Tetragonal CoRuSi2 from first principles

CoRuSi2 was derived from CoNiSi2 (Pmm2; itself made from NiSi by substitution) by replacing Ni by Ru.

Structure relaxed by PBE in the program VASP. Relaxed separately: the machine-learned potential PET-OMat-S.

Computing times, on virtual CPUs of a shared server
Method | k-points | One run
PBE (VASP) | 12×11×8 | 75 s on 1 CPU
PET-OMat-S | n/a | under 1 s on 1 CPU
One run is the wall time to compute the 4-atom cell from scratch, at fixed geometry with those k-points, plus any analysis of its bands, orbitals and charges, which differs between methods.

The density of states is a broadened average over interpolated bands, and can be 20% or more from the value at the Fermi level itself. The properties listed below are for a state with no moment on Co. The Fermi velocity is from interpolated bands, which at times puts it 10 to 20% too low.

The crystal is tetragonal, P4mm (No. 99), with a = 3.079 Å, c = 5.218 Å. Its sites are Si 1a (0, 0, 0.155), 1b (1/2, 1/2, 0.868); Co 1b (1/2, 1/2, 0.310); Ru 1a (0, 0, 0.667).

Property | Method and value
Formation energy (eV/atom) | PBE gives −0.434, PET-OMat-S gives −0.434
Volume per atom (Å³) | PBE gives 12.37, PET-OMat-S gives 12.40
Bulk modulus (GPa) | PET-OMat-S gives 198
Density of states at E_F (states/eV per atom) | PBE gives 0.62
Mean Fermi velocity (10⁵ m/s) | PBE gives 2.7

It has no band gap in PBE, and the states at the Fermi level are mainly Co d and Ru d.

A sample of this composition has been made, with a cell that fits P213 (Borisov et al., 2022).

At 0 K, PET-OMat-S finds it unstable, with imaginary vibration in a supercell of 32 atoms (down to 87i cm⁻¹).